Crystal record: LiMgSeI (R3m)

LiMgSeI was derived from LiHgSeI (R3m) by replacing Hg by Mg.

Method
Structure relaxed by r2SCAN in the program VASP. Also run on that structure: G0W0@PBE (VASP).

Computing times, on virtual CPUs of a shared Intel Xeon server
Method | k-points | One run
r2SCAN (VASP) | 8×8×8 | 92 s on 1 CPU
mBJ (VASP) | 8×8×8 | 1.9 min on 1 CPU
r2SCAN-L (VASP) | 8×8×8 | 10 min on 1 CPU
HSE06 (VASP) | 4×4×4 | 2.8 min on 2 CPUs
SCAN0 (VASP) | 4×4×4 | 2 min on 6 CPUs
G0W0@PBE (VASP) | 4×4×4 | 17 min on 16 CPUs
evGW0@r2SCAN (VASP) | 3×3×3 | 6.3 min on 12 CPUs
One run is the wall time to compute the 4-atom cell from scratch, at fixed geometry with those k-points, plus any analysis of its bands, orbitals and charges, which differs between methods. Semilocal runs correct the energies, forces and stresses of HSE06 (VASP) and SCAN0 (VASP) for a coarse k-mesh, and a single run's time leaves them out.

The G0W0@PBE gap is rough, as its basis and k-mesh aren't fully converged. Spin-orbit coupling is left out of the properties listed below, though the crystal holds I. The formation energy's elemental references include the I2 molecule. For the thermal conductivity, force constants were fitted to randomly displaced supercells, with k-meshes of their own, for the phonons' Boltzmann equation with three-phonon, four-phonon and isotope scattering. The crystal is perfect, ordered and at its 0 K volume, and conduction and scattering by electrons are left out. With r2SCAN or PBEsol, half of about 90 measured crystals came within a fifth and nine in ten within a factor of 2, not counting the softest and most anharmonic, for which no value is given. Where no program gave Born charges under r2SCAN, PBEsol's were used, which in eleven tests changed a value by up to 4%. A learned potential lacks long-range dipole forces, and is typically 10 to 25% from DFT.

Structure
Trigonal, R3m (No. 160, hexagonal axes), with a = 4.284 Å, c = 21.697 Å
Li 3a (0, 0, 0.0037)
Se 3a (0, 0, 0.1188)
I 3a (0, 0, 0.6155)
Mg 3a (0, 0, 0.4834)

Properties
Band gap (eV): r2SCAN gives 3.66, G0W0@PBE gives 4.71
Formation energy (eV/atom): r2SCAN gives −1.446
Volume per atom (Å³): r2SCAN gives 28.73
Mean lattice thermal conductivity at 300 K (W/(m K)): r2SCAN gives 5.53

In r2SCAN the gap is direct; the valence edge is mainly Se p; the conduction edge is mainly Se s and Mg s. The self-consistent evGW0@r2SCAN in the program VASP gives a band gap of 5.23 eV.

Stability
At 0 K, PBEsol in the program VASP finds no imaginary vibration at the zone centre.